Relaxed structures: Zr2Fe

One point defect at a time was put into Zr2Fe: Fe vacancy; Zr interstitial; H interstitial. The perfect cell has 24 atoms. Its lattice was held, and the atoms relaxed.

A neutral Fe vacancy in Zr2Fe (I4/mcm), 24-atom cell, relaxed in r2SCAN:
{"group": "I422", "cell": {"a": 8.804, "c": 11.496}, "sites": [["Fe", "2a", 0, 0, 0], ["Fe", "4c", 0, 0.5, 0], ["Fe", "4d", 0, 0.5, 0.25], ["Fe", "4e", 0, 0, 0.253], ["Zr", "16k", 0.0697, 0.2546, 0.3725], ["Zr", "16k", 0.0717, 0.2493, 0.8757]]}

A neutral Zr interstitial in Zr2Fe (I4/mcm), 24-atom cell, relaxed in r2SCAN:
{"group": "I-4m2", "cell": {"a": 8.804, "c": 11.496}, "sites": [["Fe", "8g", 0.2462, 0.2462, 0], ["Fe", "8h", 0.2492, 0.2508, 0.75], ["Zr", "2d", 0, 0.5, 0.75], ["Zr", "8i", 0, 0.1788, 0.3607], ["Zr", "8i", 0, 0.186, 0.8735], ["Zr", "8i", 0, 0.3009, 0.594], ["Zr", "8i", 0, 0.3194, 0.1255]]}

A neutral Zr interstitial in Zr2Fe (I4/mcm), 24-atom cell, relaxed in PBEsol:
{"group": "I-4m2", "cell": {"a": 8.737, "c": 11.294}, "sites": [["Fe", "8g", 0.2438, 0.2438, 0], ["Fe", "8h", 0.2475, 0.2525, 0.75], ["Zr", "2d", 0, 0.5, 0.75], ["Zr", "8i", 0, 0.1748, 0.3598], ["Zr", "8i", 0, 0.1841, 0.8724], ["Zr", "8i", 0, 0.3018, 0.5911], ["Zr", "8i", 0, 0.322, 0.1256]]}

A neutral H interstitial in Zr2Fe (I4/mcm), 24-atom cell, relaxed in r2SCAN:
{"group": "I-4m2", "cell": {"a": 8.804, "c": 11.496}, "sites": [["Fe", "8g", 0.2494, 0.2494, 0.5], ["Fe", "8h", 0.2468, 0.2532, 0.25], ["H", "2d", 0, 0.5, 0.75], ["Zr", "8i", 0, 0.1795, 0.8754], ["Zr", "8i", 0, 0.1807, 0.3748], ["Zr", "8i", 0, 0.3196, 0.1246], ["Zr", "8i", 0, 0.3201, 0.6277]]}

A neutral H interstitial in Zr2Fe (I4/mcm), 24-atom cell, relaxed in PBEsol:
{"group": "I-4m2", "cell": {"a": 8.737, "c": 11.294}, "sites": [["Fe", "8g", 0.2492, 0.2492, 0.5], ["Fe", "8h", 0.2466, 0.2534, 0.25], ["H", "2d", 0, 0.5, 0.75], ["Zr", "8i", 0, 0.1781, 0.8754], ["Zr", "8i", 0, 0.1788, 0.3746], ["Zr", "8i", 0, 0.3214, 0.1245], ["Zr", "8i", 0, 0.3218, 0.627]]}
